Relaxed structures: Ti2CoNi2Si10

One point defect at a time was put into Ti2CoNi2Si10: Si vacancy (next to 1 Co, 3 Ni and 6 Si); Ni vacancy. The perfect cell has 45 atoms. Its lattice was held, and the atoms relaxed.

Ti2CoNi2Si10 (R-3m), relaxed in r2SCAN:
{"group": "R-3m", "cell": {"a": 3.678, "c": 54.549}, "sites": [["Co", "3a", 0, 0, 0], ["Ni", "6c", 0, 0, 0.3917], ["Si", "6c", 0, 0, 0.0416], ["Si", "6c", 0, 0, 0.1564], ["Si", "6c", 0, 0, 0.2569], ["Si", "6c", 0, 0, 0.3484], ["Si", "6c", 0, 0, 0.4333], ["Ti", "6c", 0, 0, 0.2061]]}

Ti2CoNi2Si10 (R-3m), relaxed in PBEsol:
{"group": "R-3m", "cell": {"a": 3.664, "c": 54.494}, "sites": [["Co", "3a", 0, 0, 0], ["Ni", "6c", 0, 0, 0.392], ["Si", "6c", 0, 0, 0.0418], ["Si", "6c", 0, 0, 0.1562], ["Si", "6c", 0, 0, 0.2565], ["Si", "6c", 0, 0, 0.3486], ["Si", "6c", 0, 0, 0.4338], ["Ti", "6c", 0, 0, 0.2058]]}

A neutral Si vacancy (next to 1 Co, 3 Ni and 6 Si) in Ti2CoNi2Si10 (R-3m), 45-atom cell, relaxed in r2SCAN:
44
Lattice="0 6.3699 0 -5.5165 3.1849 0 -1.8388 1.0616 18.1829" pbc="T T T"
Co -1.839 3.185 0.011
Si -3.657 2.135 0.822
Si -5.537 5.32 0.822
Si -1.839 5.284 0.822
Si -5.517 3.185 2.26
Si -3.678 6.37 2.26
Ni -3.646 2.142 3.158
Ni -5.549 5.327 3.158
Ni -1.839 5.271 3.158
Si -3.693 4.256 4.157
Si -5.501 7.441 4.157
Si -1.839 7.414 4.157
Si -3.651 2.139 5.424
Si -5.544 5.324 5.424
Si -1.839 5.277 5.424
Ti -3.688 4.253 6.929
Ti -5.507 7.437 6.929
Ti -1.839 7.421 6.929
Si -5.517 3.185 8.528
Si -1.838 3.185 8.534
Si -3.678 6.37 8.528
Si -3.68 4.248 9.641
Si -5.514 7.433 9.642
Si -1.839 7.429 9.642
Ti -1.837 3.184 11.254
Ti -3.677 6.372 11.252
Ti -5.518 9.554 11.252
Si -3.678 2.125 12.739
Si -5.513 5.306 12.74
Si -1.841 5.308 12.739
Si -1.838 3.184 14.032
Si -3.677 6.371 14.034
Si -5.517 9.554 14.034
Ni -3.677 2.13 15.014
Ni -5.511 5.305 15.015
Ni -1.844 5.304 15.014
Si -1.839 1.061 15.915
Si -3.677 4.246 15.948
Si -5.516 7.431 15.915
Si -3.678 2.123 17.396
Si -5.517 5.309 17.395
Si -1.838 5.309 17.396
Co -1.839 1.062 18.162
Co -5.516 7.431 18.162

A neutral Si vacancy (next to 1 Co, 3 Ni and 6 Si) in Ti2CoNi2Si10 (R-3m), 45-atom cell, relaxed in PBEsol:
44
Lattice="0 6.3469 0 -5.4965 3.1734 0 -1.8322 1.0578 18.1647" pbc="T T T"
Si -3.631 2.135 0.839
Si -5.529 5.308 0.838
Si -1.832 5.251 0.839
Si -5.497 3.174 2.275
Si -3.665 6.347 2.275
Ni -3.625 2.139 3.171
Ni -1.833 5.243 3.171
Ni -5.537 5.313 3.171
Si -3.682 4.241 4.167
Si -5.48 7.415 4.168
Si -1.833 7.385 4.168
Si -3.638 2.132 5.447
Si -5.524 5.305 5.447
Si -1.833 5.258 5.447
Ti -3.677 4.238 6.933
Ti -5.485 7.411 6.933
Ti -1.832 7.391 6.933
Si -5.497 3.173 8.51
Si -1.832 3.173 8.51
Si -3.664 6.347 8.51
Si -3.666 4.232 9.643
Si -5.495 7.406 9.642
Si -1.832 7.402 9.642
Ti -1.83 3.172 11.227
Ti -3.664 6.348 11.227
Ti -5.498 9.519 11.227
Si -3.665 2.117 12.7
Si -5.494 5.288 12.701
Si -1.834 5.289 12.7
Si -5.496 3.173 13.997
Si -1.832 3.173 13.994
Si -3.664 6.347 13.997
Ni -3.663 2.119 14.985
Ni -5.494 5.287 14.985
Ni -1.835 5.286 14.985
Si -1.832 1.057 15.895
Si -3.664 4.231 15.911
Si -5.496 7.405 15.895
Si -5.5 5.291 17.369
Si -1.828 5.291 17.369
Si -3.664 8.458 17.369
Co -1.832 1.058 18.155
Co -3.664 4.231 18.155
Co -5.496 7.405 18.155

A neutral Ni vacancy in Ti2CoNi2Si10 (R-3m), 45-atom cell, relaxed in r2SCAN:
44
Lattice="0 6.3699 0 -5.5165 3.1849 0 -1.8388 1.0616 18.1829" pbc="T T T"
Si -3.667 2.13 0.815
Si -5.516 5.295 0.815
Si -1.85 5.315 0.815
Si -1.828 3.191 2.26
Si -3.688 6.376 2.261
Si -5.516 9.543 2.26
Ni -3.667 2.129 3.174
Ni -5.517 5.296 3.174
Ni -1.849 5.314 3.175
Si -1.839 1.061 4.176
Si -3.677 4.247 4.176
Si -5.517 7.432 4.155
Si -3.677 2.124 5.453
Si -5.517 5.307 5.453
Si -1.839 5.308 5.453
Ti -3.676 4.247 6.948
Ti -5.518 7.432 6.938
Ti -1.839 7.43 6.948
Si -5.516 3.185 8.547
Si -1.839 3.185 8.547
Si -3.677 6.37 8.547
Si -1.839 1.065 9.663
Si -3.68 4.245 9.663
Si -5.514 7.43 9.662
Ti -1.838 3.203 11.257
Ti -3.665 6.362 11.257
Ti -5.531 9.545 11.257
Si -3.677 2.124 12.712
Si -5.517 5.308 12.712
Si -1.839 5.308 12.94
Si -1.839 3.201 14.018
Si -3.664 6.362 14.018
Si -5.531 9.547 14.018
Ni -3.678 2.123 15
Ni -5.516 5.308 15
Si -3.628 4.275 15.894
Si -1.839 7.374 15.894
Si -5.567 7.46 15.894
Si -1.839 5.308 17.228
Si -3.678 2.123 17.364
Si -5.517 5.308 17.364
Co -3.66 4.257 18.167
Co -5.535 7.442 18.167
Co -1.839 7.411 18.167

A neutral Ni vacancy in Ti2CoNi2Si10 (R-3m), 45-atom cell, relaxed in PBEsol:
44
Lattice="0 6.3469 0 -5.4965 3.1734 0 -1.8322 1.0578 18.1647" pbc="T T T"
Si -3.652 2.123 0.814
Si -5.496 5.274 0.814
Si -1.845 5.296 0.814
Si -1.822 3.179 2.262
Si -3.675 6.353 2.262
Si -5.496 9.508 2.262
Ni -3.654 2.122 3.181
Ni -5.496 5.277 3.181
Ni -1.843 5.295 3.182
Si -1.832 1.057 4.19
Si -3.664 4.231 4.19
Si -5.497 7.405 4.17
Si -3.664 2.116 5.472
Si -5.497 5.289 5.472
Si -1.832 5.289 5.472
Ti -5.496 7.405 6.947
Ti -1.832 1.057 6.955
Ti -3.664 4.231 6.955
Si -1.832 3.176 8.53
Si -3.662 6.345 8.531
Si -5.498 9.519 8.53
Si -1.832 1.065 9.667
Si -3.67 4.228 9.667
Si -5.49 7.401 9.666
Ti -1.831 3.197 11.24
Ti -3.646 6.336 11.241
Ti -5.517 9.507 11.24
Si -3.664 2.116 12.68
Si -5.496 5.289 12.68
Si -1.832 5.289 12.89
Si -1.832 3.199 14.002
Si -3.643 6.334 14.002
Si -5.518 9.508 14.002
Ni -3.665 2.116 14.973
Ni -5.497 5.289 14.973
Si -3.593 4.273 15.852
Si -1.833 7.322 15.852
Si -5.569 7.446 15.852
Si -1.832 5.289 17.229
Si -3.665 2.116 17.33
Si -5.497 5.289 17.33
Co -3.646 4.242 18.142
Co -5.515 7.415 18.142
Co -1.832 7.384 18.142
